Computed properties of Ba2ZnF6 (P-3m1)

Ba2ZnF6 was built from Ba2MgF6 (P-3m1) by replacing Mg by Zn.

Structure relaxed by r2SCAN in our DFT code. Relaxed separately: the hybrid HSE06 (VASP) and PBEsol (our DFT code).

Computing times, on virtual CPUs of a shared AMD EPYC server
Method | k-points | One run
r2SCAN (our DFT code) | 5×5×6 | 32 s on 1 CPU
PBEsol (our DFT code) | 5×5×6 | 23 s on 1 CPU
r2SCAN+D4 (our DFT code) | 5×5×6 | 16 s on 1 CPU
mBEEF (VASP) | 5×5×6 | not given
DD-RSH-CAM (our DFT code) | 3×3×3 | 42 s on 1 CPU
HSE06 (VASP) | 3×3×4 | not given
One run is the wall time to compute the 9-atom cell from scratch, at fixed geometry with those k-points, plus any analysis of its bands, orbitals and charges, which differs between methods. One run of DD-RSH-CAM (our DFT code) leaves out the run for its permittivity. Semilocal runs correct the energies, forces and stresses of HSE06 (VASP) for a coarse k-mesh, and a single run's time leaves them out.

The HSE06 k-mesh is coarse, which can put its gap about 0.05 eV off.

The crystal is trigonal (P-3m1). Its primitive cell in fractional coordinates:
a, b, c = 5.788, 5.788, 4.498 Å; α, β, γ = 90°, 90°, 120°
F 0.1726 0.8274 0.7655
F 0.8274 0.1726 0.2345
F 0.1726 0.3452 0.7655
F 0.8274 0.6548 0.2345
F 0.6548 0.8274 0.7655
F 0.3452 0.1726 0.2345
Zn 0 0 0
Ba 0.3333 0.6667 0.2682
Ba 0.6667 0.3333 0.7318

Zn has 6 F at 2.03 Å.

At 0 K, r2SCAN finds it unstable, with imaginary vibration at the zone centre (down to 29i cm⁻¹).

Property | Method and value
Band gap (eV) | r2SCAN gives 6.73, HSE06 gives 8.14, PBEsol gives 5.81
Formation energy (eV/atom) | r2SCAN gives −3.667, HSE06 gives −3.516, PBEsol gives −3.364
Volume per atom (Å³) | r2SCAN gives 14.50, HSE06 gives 14.74, PBEsol gives 14.24
Mean static permittivity | r2SCAN gives 13.2, PBEsol gives 16.2
Bulk modulus (GPa) | PBEsol gives 78
Harmonic-mean electron mass (m_e) | r2SCAN gives 0.502, PBEsol gives 0.484

In r2SCAN the gap is nearly direct; the valence edge is mainly F p and Zn d; the conduction edge is mainly Ba s, Zn s and F s. The hybrid DD-RSH-CAM in our DFT code disagrees on the band gap, giving 12.13 eV.